Relaxed structures: B

Biaxial strain was applied to pure B in the (11-20) plane. Positive strain is tensile. The atoms and the rest of the lattice relaxed, so that the only stress is the imposed one.

B (R-3m), +0.8% biaxial strain in the (11-20) plane, relaxed in HSE06 (VASP):
{"group": "C2/m", "cell": {"a": 8.515, "b": 4.866, "c": 5.068, "beta": 124.06}, "sites": [["B", "4i", 0.01, 0.5, 0.1743], ["B", "4i", 0.2197, 0.5, 0.5719], ["B", "8j", 0.0738, 0.2043, 0.4276], ["B", "8j", 0.1675, 0.3214, 0.8251]]}

B (R-3m), +0.8% biaxial strain in the (11-20) plane, relaxed in PBEsol (Quantum ESPRESSO):
{"group": "C2/m", "cell": {"a": 8.508, "b": 4.861, "c": 5.067, "beta": 124.04}, "sites": [["B", "4i", 0.0104, 0.5, 0.1749], ["B", "4i", 0.2205, 0.5, 0.5723], ["B", "8j", 0.074, 0.2032, 0.4273], ["B", "8j", 0.1675, 0.3209, 0.8245]]}

B (R-3m), +0.8% biaxial strain in the (11-20) plane, relaxed in r2SCAN (VASP):
{"group": "C2/m", "cell": {"a": 8.555, "b": 4.888, "c": 5.081, "beta": 124.14}, "sites": [["B", "4i", 0.0096, 0.5, 0.1738], ["B", "4i", 0.2191, 0.5, 0.5719], ["B", "8j", 0.0735, 0.2048, 0.4275], ["B", "8j", 0.1676, 0.3217, 0.8257]]}

B (R-3m), +1.6% biaxial strain in the (11-20) plane, relaxed in HSE06 (VASP):
{"group": "C2/m", "cell": {"a": 8.583, "b": 4.856, "c": 5.108, "beta": 124.06}, "sites": [["B", "4i", 0.0096, 0.5, 0.1741], ["B", "4i", 0.2184, 0.5, 0.5711], ["B", "8j", 0.0735, 0.2038, 0.4279], ["B", "8j", 0.1672, 0.3209, 0.825]]}

B (R-3m), +1.6% biaxial strain in the (11-20) plane, relaxed in PBEsol (Quantum ESPRESSO):
{"group": "C2/m", "cell": {"a": 8.575, "b": 4.85, "c": 5.107, "beta": 124.04}, "sites": [["B", "4i", 0.0101, 0.5, 0.1746], ["B", "4i", 0.2192, 0.5, 0.5715], ["B", "8j", 0.0737, 0.2027, 0.4276], ["B", "8j", 0.1672, 0.3205, 0.8243]]}

B (R-3m), +1.6% biaxial strain in the (11-20) plane, relaxed in r2SCAN (VASP):
{"group": "C2/m", "cell": {"a": 8.623, "b": 4.877, "c": 5.122, "beta": 124.14}, "sites": [["B", "4i", 0.0092, 0.5, 0.1736], ["B", "4i", 0.2177, 0.5, 0.5711], ["B", "8j", 0.0732, 0.2042, 0.4278], ["B", "8j", 0.1673, 0.3213, 0.8255]]}

B (R-3m), +2.4% biaxial strain in the (11-20) plane, relaxed in HSE06 (VASP):
{"group": "C2/m", "cell": {"a": 8.65, "b": 4.847, "c": 5.149, "beta": 124.06}, "sites": [["B", "4i", 0.0093, 0.5, 0.1738], ["B", "4i", 0.217, 0.5, 0.5704], ["B", "8j", 0.0732, 0.2033, 0.4282], ["B", "8j", 0.1669, 0.3205, 0.8248]]}

B (R-3m), +2.4% biaxial strain in the (11-20) plane, relaxed in PBEsol (Quantum ESPRESSO):
{"group": "C2/m", "cell": {"a": 8.643, "b": 4.84, "c": 5.147, "beta": 124.04}, "sites": [["B", "4i", 0.0097, 0.5, 0.1744], ["B", "4i", 0.2179, 0.5, 0.5707], ["B", "8j", 0.0734, 0.2022, 0.4279], ["B", "8j", 0.1669, 0.32, 0.8241]]}

B (R-3m), +2.4% biaxial strain in the (11-20) plane, relaxed in r2SCAN (VASP):
{"group": "C2/m", "cell": {"a": 8.691, "b": 4.868, "c": 5.162, "beta": 124.14}, "sites": [["B", "4i", 0.0089, 0.5, 0.1733], ["B", "4i", 0.2162, 0.5, 0.5704], ["B", "8j", 0.0729, 0.2036, 0.428], ["B", "8j", 0.167, 0.3209, 0.8253]]}

B (R-3m), +2.4% biaxial strain in the (11-20) plane, other dimensions held, relaxed in HSE06 (VASP):
{"group": "C2/m", "cell": {"a": 8.65, "b": 4.877, "c": 5.149, "beta": 124.06}, "sites": [["B", "4i", 0.0093, 0.5, 0.1739], ["B", "4i", 0.2172, 0.5, 0.5705], ["B", "8j", 0.0733, 0.2042, 0.4284], ["B", "8j", 0.1671, 0.3211, 0.825]]}

B (R-3m), +2.4% biaxial strain in the (11-20) plane, other dimensions held, relaxed in PBEsol (Quantum ESPRESSO):
{"group": "C2/m", "cell": {"a": 8.643, "b": 4.873, "c": 5.147, "beta": 124.04}, "sites": [["B", "4i", 0.0097, 0.5, 0.1744], ["B", "4i", 0.2181, 0.5, 0.5708], ["B", "8j", 0.0735, 0.2032, 0.428], ["B", "8j", 0.167, 0.3206, 0.8244]]}

B (R-3m), +2.4% biaxial strain in the (11-20) plane, other dimensions held, relaxed in r2SCAN (VASP):
{"group": "C2/m", "cell": {"a": 8.691, "b": 4.9, "c": 5.162, "beta": 124.14}, "sites": [["B", "4i", 0.0089, 0.5, 0.1734], ["B", "4i", 0.2164, 0.5, 0.5705], ["B", "8j", 0.0729, 0.2047, 0.4282], ["B", "8j", 0.1671, 0.3214, 0.8255]]}
